Relaxed structures: LaCo

In LaCo, one Co atom in 16 was replaced by Ru, Ir or Au. All runs used one cell of 32 atoms, in which the atoms and the lattice relaxed.

Ru substituting for Co in LaCo (P63/mmc), 1 in 16, spin-polarized, relaxed in PBEsol:
{"group": "P-3m1", "cell": {"a": 9.355, "c": 9.177}, "sites": [["Co", "1b", 0, 0, 0.5], ["Co", "2c", 0, 0, 0.2567], ["Co", "3e", 0, 0.5, 0], ["Co", "3f", 0, 0.5, 0.5], ["Co", "6i", 0.0015, 0.5008, 0.2503], ["La", "2d", "1/3", "2/3", 0.1314], ["La", "2d", "1/3", "2/3", 0.6206], ["La", "6i", 0.1658, 0.3315, 0.3733], ["La", "6i", 0.1692, 0.3384, 0.876], ["Ru", "1a", 0, 0, 0]]}

Ir substituting for Co in LaCo (P63/mmc), 1 in 16, spin-polarized, relaxed in PBEsol:
{"group": "P-3m1", "cell": {"a": 9.344, "c": 9.224}, "sites": [["Co", "1b", 0, 0, 0.5], ["Co", "2c", 0, 0, 0.2589], ["Co", "3e", 0, 0.5, 0], ["Co", "3f", 0, 0.5, 0.5], ["Co", "6i", 0.0011, 0.5005, 0.7496], ["Ir", "1a", 0, 0, 0], ["La", "2d", "1/3", "2/3", 0.3831], ["La", "2d", "1/3", "2/3", 0.8665], ["La", "6i", 0.1656, 0.3312, 0.6265], ["La", "6i", 0.1703, 0.3406, 0.1249]]}

Au substituting for Co in LaCo (P63/mmc), 1 in 16, spin-polarized, relaxed in PBEsol (doubtful):
{"group": "P-3m1", "cell": {"a": 9.318, "c": 9.353}, "sites": [["Au", "1a", 0, 0, 0], ["Co", "1b", 0, 0, 0.5], ["Co", "2c", 0, 0, 0.2651], ["Co", "3e", 0, 0.5, 0], ["Co", "3f", 0, 0.5, 0.5], ["Co", "6i", 0.0002, 0.5001, 0.2513], ["La", "2d", "1/3", "2/3", 0.1351], ["La", "2d", "1/3", "2/3", 0.601], ["La", "6i", 0.1639, 0.3278, 0.3705], ["La", "6i", 0.1755, 0.351, 0.8695]]}
